Relaxed structures: CsBi2

In CsBi2, one Bi atom in 16 was replaced by Cd, Sn or Sb. All runs used one cell of 24 atoms, in which the atoms and the lattice relaxed.

CsBi2 (Fd-3m), relaxed in PBE (VASP):
{"group": "Fd-3m", "origin": 2, "cell": {"a": 9.822}, "sites": [["Bi", "16d", 0, 0, 0.5], ["Cs", "8a", 0.125, 0.125, 0.125]]}

Cd substituting for Bi in CsBi2 (Fd-3m), 1 in 16, relaxed in PBE (VASP):
{"group": "R-3m", "cell": {"a": 13.927, "c": 16.872}, "sites": [["Bi", "9d", 0, 0.5, 0.5], ["Bi", "18f", 0, 0.2498, 0], ["Bi", "18h", 0.0854, 0.1707, 0.6657], ["Cd", "3b", 0, 0, 0.5], ["Cs", "6c", 0, 0, 0.1273], ["Cs", "18h", 0.0005, 0.5003, 0.8762]]}

Sn substituting for Bi in CsBi2 (Fd-3m), 1 in 16, relaxed in PBE (VASP):
{"group": "R-3m", "cell": {"a": 13.908, "c": 16.948}, "sites": [["Bi", "9d", 0, 0.5, 0.5], ["Bi", "18f", 0, 0.2492, 0], ["Bi", "18h", 0.0831, 0.1662, 0.6646], ["Cs", "6c", 0, 0, 0.1264], ["Cs", "18h", 0.0014, 0.5007, 0.8757], ["Sn", "3b", 0, 0, 0.5]]}

Sb substituting for Bi in CsBi2 (Fd-3m), 1 in 16, relaxed in PBE (VASP):
{"group": "R-3m", "cell": {"a": 13.872, "c": 16.953}, "sites": [["Bi", "9d", 0, 0.5, 0.5], ["Bi", "18f", 0, 0.2499, 0], ["Bi", "18h", 0.083, 0.166, 0.6657], ["Cs", "6c", 0, 0, 0.1254], ["Cs", "18h", 0.0014, 0.5007, 0.1251], ["Sb", "3b", 0, 0, 0.5]]}
